Relaxed structures: La2Ir3AgSb4

In La2Ir3AgSb4, one Ir atom in 12 (4-fold site) was replaced by In or Pt. All runs used one cell of 40 atoms, in which the atoms and the lattice relaxed.

La2Ir3AgSb4 (P-4m2), relaxed in r2SCAN:
{"group": "P-4m2", "cell": {"a": 4.635, "c": 10.499}, "sites": [["Ag", "1b", 0.5, 0.5, 0], ["Ir", "1a", 0, 0, 0], ["Ir", "2g", 0, 0.5, 0.6159], ["La", "2g", 0, 0.5, 0.2495], ["Sb", "1c", 0.5, 0.5, 0.5], ["Sb", "1d", 0, 0, 0.5], ["Sb", "2g", 0, 0.5, 0.8633]]}

La2Ir3AgSb4 (P-4m2), relaxed in PBEsol:
{"group": "P-4m2", "cell": {"a": 4.589, "c": 10.453}, "sites": [["Ag", "1b", 0.5, 0.5, 0], ["Ir", "1a", 0, 0, 0], ["Ir", "2g", 0, 0.5, 0.6179], ["La", "2g", 0, 0.5, 0.2496], ["Sb", "1c", 0.5, 0.5, 0.5], ["Sb", "1d", 0, 0, 0.5], ["Sb", "2g", 0, 0.5, 0.864]]}

In substituting for Ir (4-fold site) in La2Ir3AgSb4 (P-4m2), 1 in 12, relaxed in r2SCAN:
{"group": "I-4m2", "cell": {"a": 9.296, "c": 21.261}, "sites": [["Ag", "8g", 0.2475, 0.2475, 0], ["In", "2a", 0, 0, 0], ["Ir", "2b", 0, 0, 0.5], ["Ir", "4f", 0, 0.5, 0.0049], ["Ir", "8i", 0, 0.2498, 0.8064], ["Ir", "8i", 0, 0.2501, 0.3085], ["La", "8i", 0, 0.2395, 0.627], ["La", "8i", 0, 0.2586, 0.1291], ["Sb", "2c", 0, 0.5, 0.25], ["Sb", "2d", 0, 0.5, 0.75], ["Sb", "4e", 0, 0, 0.2501], ["Sb", "8h", 0.2495, 0.2505, 0.25], ["Sb", "8i", 0, 0.2482, 0.4317], ["Sb", "8i", 0, 0.2734, 0.9272]]}

In substituting for Ir (4-fold site) in La2Ir3AgSb4 (P-4m2), 1 in 12, relaxed in PBEsol:
{"group": "I-4m2", "cell": {"a": 9.204, "c": 21.152}, "sites": [["Ag", "8g", 0.2477, 0.2477, 0], ["In", "2a", 0, 0, 0], ["Ir", "2b", 0, 0, 0.5], ["Ir", "4f", 0, 0.5, 0.0055], ["Ir", "8i", 0, 0.2497, 0.8074], ["Ir", "8i", 0, 0.25, 0.3094], ["La", "8i", 0, 0.2399, 0.6271], ["La", "8i", 0, 0.2576, 0.1289], ["Sb", "2c", 0, 0.5, 0.25], ["Sb", "2d", 0, 0.5, 0.75], ["Sb", "4e", 0, 0, 0.2501], ["Sb", "8h", 0.2494, 0.2506, 0.25], ["Sb", "8i", 0, 0.2478, 0.4319], ["Sb", "8i", 0, 0.2738, 0.9277]]}

Pt substituting for Ir (4-fold site) in La2Ir3AgSb4 (P-4m2), 1 in 12, relaxed in r2SCAN:
{"group": "I-4m2", "cell": {"a": 9.273, "c": 21.046}, "sites": [["Ag", "8g", 0.2498, 0.2498, 0], ["Ir", "2b", 0, 0, 0.5], ["Ir", "4f", 0, 0.5, 0.0016], ["Ir", "8i", 0, 0.2498, 0.8073], ["Ir", "8i", 0, 0.2502, 0.3083], ["La", "8i", 0, 0.2487, 0.6249], ["La", "8i", 0, 0.2508, 0.1249], ["Pt", "2a", 0, 0, 0], ["Sb", "2c", 0, 0.5, 0.25], ["Sb", "2d", 0, 0.5, 0.75], ["Sb", "4e", 0, 0, 0.2505], ["Sb", "8h", 0.2495, 0.2505, 0.25], ["Sb", "8i", 0, 0.2497, 0.4317], ["Sb", "8i", 0, 0.2552, 0.9306]]}

Pt substituting for Ir (4-fold site) in La2Ir3AgSb4 (P-4m2), 1 in 12, relaxed in PBEsol:
{"group": "I-4m2", "cell": {"a": 9.18, "c": 20.956}, "sites": [["Ag", "8g", 0.2497, 0.2497, 0.5], ["Ir", "2b", 0, 0, 0.5], ["Ir", "4f", 0, 0.5, 0.0015], ["Ir", "8i", 0, 0.2498, 0.8084], ["Ir", "8i", 0, 0.2502, 0.3092], ["La", "8i", 0, 0.2491, 0.6249], ["La", "8i", 0, 0.2506, 0.125], ["Pt", "2a", 0, 0, 0], ["Sb", "2c", 0, 0.5, 0.25], ["Sb", "2d", 0, 0.5, 0.75], ["Sb", "4e", 0, 0, 0.2504], ["Sb", "8h", 0.2496, 0.2504, 0.25], ["Sb", "8i", 0, 0.2496, 0.4319], ["Sb", "8i", 0, 0.2545, 0.9312]]}
